Hf2V2N3 (I4/mmm)

This crystal was derived from Hf2Nb2N3 (I4/mmm; itself made from Nb4N3 by substitution) by replacing Nb by V.

r2SCAN: meta-GGA DFT (our DFT code), gave the structure
PBEsol: plane-wave DFT (our DFT code), relaxed for itself

Computing times, on virtual CPUs of a shared AMD EPYC server
Method | k-points | One run
r2SCAN (our DFT code) | 12×12×12 | 89 s on 1 CPU
PBEsol (our DFT code) | 12×12×12 | 55 s on 1 CPU
r2SCAN+rVV10 (VASP) | 12×12×12 | not given
HSE06 (our DFT code) | 10×10×10 | 90 s on 12 CPUs
PBEsol+DMFT (w2dynamics) | 12×12×12 | not given
One run is the wall time to compute the 7-atom cell from scratch, at fixed geometry with those k-points, plus any analysis of its bands, orbitals and charges, which differs between methods. DMFT's k-points and times are for primitive cells, which can have fewer atoms, and one run covers its bands and all the iterations of its loop.

The resistivity is only the part that phonons cause in a perfect, ordered crystal, by the Boltzmann equation with harmonic phonons and no thermal expansion. In tests, half of 74 compounds measured 1.1 to 2 times r2SCAN's value, or 1.2 to 2.1 times PBEsol's, in part from their defects. A quarter measured more, carbides often several times as much, and a few about a third less than was computed. Spin-orbit coupling is left out, and can matter with Hf: in tests with Ta, W, Re, Ir and Pt, leaving it out put the resistivity 4 to 36% low. The mean over directions is the inverse of the mean conductivity, and is near a polycrystal's value.

data_Hf2V2N3
_symmetry_space_group_name_H-M 'I4/mmm'
_symmetry_Int_Tables_number 139
_cell_length_a 4.419
_cell_length_b 4.419
_cell_length_c 8.167
_cell_angle_alpha 90
_cell_angle_beta 90
_cell_angle_gamma 90
loop_
_atom_site_label
_atom_site_fract_x
_atom_site_fract_y
_atom_site_fract_z
N1 0 0.5 0.25
N2 0 0 0
V1 0 0.5 0
Hf1 0 0 0.2553

At 0 K, r2SCAN finds an imaginary vibration in a supercell of 448 atoms, which may only come from too few k-points, though PBEsol finds no imaginary vibration in a supercell of 448 atoms.

Property | r2SCAN | PBEsol
Formation energy (eV/atom) | −1.385 | −1.383
Volume per atom (Å³) | 11.39 | 11.20
Resistivity from phonons at 300 K (mean over directions), in μΩ cm | n/a | 32.9
Bulk modulus (GPa) | n/a | 248

It has no band gap in r2SCAN, and the states at the Fermi level are mainly V d. It has none in HSE06 either. Dynamical mean-field theory (PBEsol+DMFT in w2dynamics; U = 5.8 eV and J = 0.64 eV on V d; a static U of 6 eV on N p) describes the paramagnet at 600 K. Such results depend on U and J, and some true Mott insulators stay metals. The paramagnet is a Fermi liquid. It has a mass enhancement of 1.5 and no large unscreened d moment.